Relaxed structures: KCO2H

In KCO2H, every C atom was replaced by Si or Ge. Each began in the structure of KCO2H, and the atoms and the lattice relaxed within its symmetry.

KCO2H (Cmcm), relaxed in r2SCAN (VASP):
{"group": "Cmcm", "cell": {"a": 5.901, "b": 6.725, "c": 6.866}, "sites": [["C", "4c", 0, 0.3997, 0.25], ["H", "4c", 0, 0.4355, 0.75], ["K", "4a", 0, 0, 0], ["O", "8g", 0.1904, 0.3131, 0.25]]}

KCO2H (Cmcm), relaxed in PBEsol (GPAW):
{"group": "Cmcm", "cell": {"a": 5.838, "b": 6.767, "c": 6.904}, "sites": [["C", "4c", 0, 0.3972, 0.25], ["H", "4c", 0, 0.4372, 0.75], ["K", "4a", 0, 0, 0], ["O", "8g", 0.1926, 0.3114, 0.25]]}

KCO2H (Cmcm), relaxed in vdW-DF-cx (SIESTA):
{"group": "Cmcm", "cell": {"a": 5.804, "b": 6.843, "c": 6.832}, "sites": [["C", "4c", 0, 0.39, 0.25], ["H", "4c", 0, 0.4431, 0.75], ["K", "4a", 0, 0, 0], ["O", "8g", 0.1961, 0.3034, 0.25]]}

KSiO2H (Cmcm), unstable to distortion according to a learned potential, relaxed in PBEsol (GPAW):
{"group": "Cmcm", "cell": {"a": 6.5, "b": 9.817, "c": 7.509}, "sites": [["H", "4c", 0, 0.2679, 0.75], ["K", "4a", 0, 0, 0], ["O", "8g", 0.22, 0.4859, 0.75], ["Si", "4c", 0, 0.4212, 0.75]]}

KSiO2H (Cmcm), unstable to distortion according to a learned potential, relaxed in HSE06 (VASP) (doubtful: it relaxed to a cell whose proportions differ from the given one's by over 8%):
{"group": "Cmcm", "cell": {"a": 6.479, "b": 10.427, "c": 7.573}, "sites": [["H", "4c", 0, 0.2636, 0.75], ["K", "4a", 0, 0, 0], ["O", "8g", 0.2177, 0.466, 0.75], ["Si", "4c", 0, 0.4062, 0.75]]}

KGeO2H (Cmcm), relaxed in PBEsol (GPAW):
{"group": "Cmcm", "cell": {"a": 6.59, "b": 7.233, "c": 7.012}, "sites": [["Ge", "4c", 0, 0.4567, 0.25], ["H", "4c", 0, 0.329, 0.75], ["K", "4a", 0, 0, 0], ["O", "8g", 0.2254, 0.3389, 0.25]]}

KGeO2H (Cmcm), relaxed in vdW-DF-cx (SIESTA):
{"group": "Cmcm", "cell": {"a": 6.593, "b": 7.185, "c": 6.876}, "sites": [["Ge", "4c", 0, 0.4366, 0.25], ["H", "4c", 0, 0.3483, 0.75], ["K", "4a", 0, 0, 0], ["O", "8g", 0.2248, 0.3154, 0.25]]}

KSiO2H (Cmcm), held on the lattice of KCO2H, relaxed in r2SCAN (VASP):
{"group": "Cmcm", "cell": {"a": 5.902, "b": 6.724, "c": 6.863}, "sites": [["H", "4c", 0, 0.3718, 0.75], ["K", "4a", 0, 0, 0], ["O", "8g", 0.2311, 0.3055, 0.25], ["Si", "4c", 0, 0.4131, 0.25]]}

KSiO2H (Cmcm), held on the lattice of KCO2H, relaxed in PBEsol (GPAW):
{"group": "Cmcm", "cell": {"a": 5.838, "b": 6.767, "c": 6.904}, "sites": [["H", "4c", 0, 0.369, 0.75], ["K", "4a", 0, 0, 0], ["O", "8g", 0.2363, 0.3033, 0.25], ["Si", "4c", 0, 0.4126, 0.25]]}

KSiO2H (Cmcm), held on the lattice of KCO2H, relaxed in HSE06 (VASP):
{"group": "Cmcm", "cell": {"a": 5.914, "b": 6.863, "c": 7.049}, "sites": [["H", "4c", 0, 0.376, 0.75], ["K", "4a", 0, 0, 0], ["O", "8g", 0.2313, 0.3091, 0.25], ["Si", "4c", 0, 0.4124, 0.25]]}

KSiO2H (Cmcm), held on the lattice of KCO2H, relaxed in vdW-DF-cx (SIESTA):
{"group": "Cmcm", "cell": {"a": 5.803, "b": 6.843, "c": 6.831}, "sites": [["H", "4c", 0, 0.3799, 0.75], ["K", "4a", 0, 0, 0], ["O", "8g", 0.2385, 0.295, 0.25], ["Si", "4c", 0, 0.4035, 0.25]]}
